Relaxed structures: In3GaTe2Se2

Biaxial strain was applied to In3GaTe2Se2 in the (0001) plane. Positive strain is tensile. The atoms and the rest of the lattice relaxed, so that the only stress is the imposed one.

In3GaTe2Se2 (P3m1), -1% biaxial strain in the (0001) plane, relaxed in PBE+D3(BJ) (VASP):
{"group": "P3m1", "cell": {"a": 4.072, "c": 17.052}, "sites": [["Ga", "1b", "1/3", "2/3", 0.672], ["In", "1b", "1/3", "2/3", 0.8258], ["In", "1c", "2/3", "1/3", 0.1734], ["In", "1c", "2/3", "1/3", 0.3366], ["Se", "1b", "1/3", "2/3", 0.4116], ["Se", "1c", "2/3", "1/3", 0.9004], ["Te", "1b", "1/3", "2/3", 0.0837], ["Te", "1c", "2/3", "1/3", 0.5966]]}

In3GaTe2Se2 (P3m1), -0.5% biaxial strain in the (0001) plane, relaxed in PBE+D3(BJ) (VASP):
{"group": "P3m1", "cell": {"a": 4.093, "c": 17.002}, "sites": [["Ga", "1b", "1/3", "2/3", 0.6717], ["In", "1b", "1/3", "2/3", 0.8261], ["In", "1c", "2/3", "1/3", 0.1731], ["In", "1c", "2/3", "1/3", 0.337], ["Se", "1b", "1/3", "2/3", 0.4114], ["Se", "1c", "2/3", "1/3", 0.9002], ["Te", "1b", "1/3", "2/3", 0.0838], ["Te", "1c", "2/3", "1/3", 0.5967]]}

In3GaTe2Se2 (P3m1), +0.5% biaxial strain in the (0001) plane, relaxed in PBE+D3(BJ) (VASP):
{"group": "P3m1", "cell": {"a": 4.134, "c": 16.901}, "sites": [["Ga", "1b", "1/3", "2/3", 0.6712], ["In", "1b", "1/3", "2/3", 0.8267], ["In", "1c", "2/3", "1/3", 0.1726], ["In", "1c", "2/3", "1/3", 0.3376], ["Se", "1b", "1/3", "2/3", 0.4111], ["Se", "1c", "2/3", "1/3", 0.8998], ["Te", "1b", "1/3", "2/3", 0.0842], ["Te", "1c", "2/3", "1/3", 0.5969]]}

In3GaTe2Se2 (P3m1), +1% biaxial strain in the (0001) plane, relaxed in PBE+D3(BJ) (VASP):
{"group": "P3m1", "cell": {"a": 4.155, "c": 16.851}, "sites": [["Ga", "1b", "1/3", "2/3", 0.671], ["In", "1b", "1/3", "2/3", 0.827], ["In", "1c", "2/3", "1/3", 0.1724], ["In", "1c", "2/3", "1/3", 0.3379], ["Se", "1b", "1/3", "2/3", 0.4109], ["Se", "1c", "2/3", "1/3", 0.8996], ["Te", "1b", "1/3", "2/3", 0.0843], ["Te", "1c", "2/3", "1/3", 0.597]]}

In3GaTe2Se2 (P3m1), +1% biaxial strain in the (0001) plane, other dimensions held, relaxed in PBE+D3(BJ) (VASP):
{"group": "P3m1", "cell": {"a": 4.155, "c": 16.954}, "sites": [["Ga", "1b", "1/3", "2/3", 0.6714], ["In", "1b", "1/3", "2/3", 0.8266], ["In", "1c", "2/3", "1/3", 0.1727], ["In", "1c", "2/3", "1/3", 0.3375], ["Se", "1b", "1/3", "2/3", 0.4102], ["Se", "1c", "2/3", "1/3", 0.8989], ["Te", "1b", "1/3", "2/3", 0.085], ["Te", "1c", "2/3", "1/3", 0.5976]]}
